Computed properties of La3YS6 (P3m1)

La3YS6 was built from La3YO6 (P3m1; itself made from La2O3 by substitution) by replacing O by S.

The geometry is from HSE06 (our DFT code, 420 eV cutoff) under symmetry constraints. Single-point runs followed with LAK (VASP). Values from r2SCAN (our DFT code) and the machine-learned potential MACE-MPA-0 follow a separate relaxation.

Computing times, on virtual CPUs of a shared Intel Xeon server
Method | k-points | One run
HSE06 (our DFT code) | 6×6×2 | 2.5 min on 2 CPUs
r2SCAN (our DFT code) | 6×6×2 | 65 s on 1 CPU
LAK (VASP) | 6×6×2 | not given
DD-PBE0 (VASP) | 3×3×1 | not given
MACE-MPA-0 | n/a | under 1 s on 1 CPU
One run is the wall time to compute the 10-atom cell from scratch, at fixed geometry with those k-points, plus any analysis of its bands, orbitals and charges, which differs between methods. One run of DD-PBE0 (VASP) leaves out the run for its permittivity.

The formation energy's elemental references include the S8 molecule.

Property | Method and value
Band gap (eV) | HSE06 gives 3.03, r2SCAN gives 2.50, LAK gives 2.74
Formation energy (eV/atom) | HSE06 gives −2.341, r2SCAN gives −2.433, MACE-MPA-0 gives −2.096
Volume per atom (Å³) | HSE06 gives 25.85, r2SCAN gives 26.06, MACE-MPA-0 gives 26.19
Bulk modulus (GPa) | MACE-MPA-0 gives 60
Harmonic-mean electron mass (m_e) | r2SCAN gives 0.840
Harmonic-mean hole mass (m_e) | r2SCAN gives 0.53
Shear modulus (GPa) | MACE-MPA-0 gives 17
Debye temperature from elasticity (K) | MACE-MPA-0 gives 220

In HSE06 the gap is indirect.

At 0 K, HSE06 finds no imaginary vibration at the zone centre.

Trigonal, P3m1 (No. 156), with a = 4.575 Å, c = 14.266 Å
S 1b (1/3, 2/3, 0.1859), 1a (0, 0, 0.3328), 1c (2/3, 1/3, 0.0044), 1b (1/3, 2/3, 0.6738), 1a (0, 0, 0.8200), 1c (2/3, 1/3, 0.4929)
Y 1b (1/3, 2/3, 0.3764)
La 1a (0, 0, 0.1250), 1b (1/3, 2/3, 0.8775), 1a (0, 0, 0.6113)

La has 7 S at 2.77 to 3.20 Å; Y has 7 S at 2.71 to 3.12 Å.